Relaxed structures: TaMoN2

Films of TaMoN2 with (11-20) faces were cut to different thicknesses. Each has the bulk's composition, and bare surfaces. The in-plane lattice was held at the bulk's, and all atoms relaxed.

TaMoN2 (P3m1), relaxed in PBEsol (VASP):
{"group": "P3m1", "cell": {"a": 3.074, "c": 6.014}, "sites": [["Mo", "1a", 0, 0, 0.5297], ["N", "1a", 0, 0, 0.854], ["N", "1c", "2/3", "1/3", 0.3567], ["Ta", "1c", "2/3", "1/3", 0.0296]]}

The (11-20) surface of TaMoN2 (P3m1), 4.6 Å film, relaxed in PBEsol (VASP):
12
Lattice="6.0142 0 0 0 5.3245 0 0 0 16.0742" pbc="T T F"
N 0.973 4.467 6.335
N 3.819 0.972 6.434
Ta 5.772 0.691 6.635
Mo 2.848 4.615 6.839
Mo 2.79 1.627 8.037
N 0.728 1.791 8.037
N 3.955 3.29 8.037
Ta 5.937 3.749 8.037
Mo 2.848 4.615 9.235
Ta 5.772 0.691 9.439
N 3.819 0.972 9.64
N 0.973 4.467 9.739

The (11-20) surface of TaMoN2 (P3m1), 6.1 Å film, relaxed in PBEsol (VASP):
16
Lattice="6.0142 0 0 0 5.3245 0 0 0 17.6112" pbc="T T F"
N 0.975 4.476 6.308
N 3.772 0.809 6.522
Ta 5.746 0.649 6.576
Mo 2.785 4.559 6.964
N 0.73 1.928 7.671
N 4.052 3.32 8.09
Ta 5.989 3.766 8.124
Mo 2.775 1.791 8.164
Mo 2.775 4.453 9.448
N 4.052 0.657 9.521
Ta 5.989 1.104 9.488
N 0.73 4.591 9.94
Mo 2.785 1.896 10.648
Ta 5.746 3.311 11.036
N 3.772 3.472 11.089
N 0.975 1.814 11.303

The (11-20) surface of TaMoN2 (P3m1), 7.7 Å film, relaxed in PBEsol (VASP):
20
Lattice="6.0142 0 0 0 5.3245 0 0 0 19.1483" pbc="T T F"
N 0.998 4.474 6.198
N 3.882 0.938 6.534
Ta 5.839 0.725 6.612
Mo 2.789 4.686 6.886
Ta 5.895 3.651 7.805
N 0.782 1.822 7.997
Mo 2.799 1.717 8.141
N 3.894 3.49 8.072
Ta 5.941 0.767 9.574
N 3.957 0.856 9.574
N 0.658 4.183 9.574
Mo 2.747 4.432 9.574
Mo 2.799 1.717 11.007
N 3.894 3.49 11.076
N 0.782 1.822 11.152
Ta 5.895 3.651 11.344
Mo 2.789 4.686 12.262
Ta 5.839 0.725 12.536
N 3.882 0.938 12.614
N 0.998 4.474 12.95

The (11-20) surface of TaMoN2 (P3m1), 9.2 Å film, relaxed in PBEsol (VASP):
24
Lattice="6.0142 0 0 0 5.3245 0 0 0 20.6854" pbc="T T F"
N 1.162 4.407 6.224
Ta 5.849 0.554 6.49
N 3.892 0.984 6.553
Mo 2.914 4.638 6.938
N 0.721 1.769 7.755
Ta 5.985 3.673 7.957
Mo 2.776 1.729 8.094
N 3.969 3.413 8.202
Ta 5.767 0.968 9.432
N 3.808 0.913 9.619
Mo 2.707 4.448 9.561
N 0.685 4.451 9.655
N 0.685 1.789 11.03
Mo 2.707 1.786 11.125
N 3.808 3.575 11.066
Ta 5.767 3.63 11.253
N 3.969 0.751 12.483
Mo 2.776 4.391 12.592
Ta 5.985 1.01 12.729
N 0.721 4.432 12.931
Mo 2.914 1.976 13.748
N 3.892 3.646 14.133
Ta 5.849 3.216 14.195
N 1.162 1.745 14.461
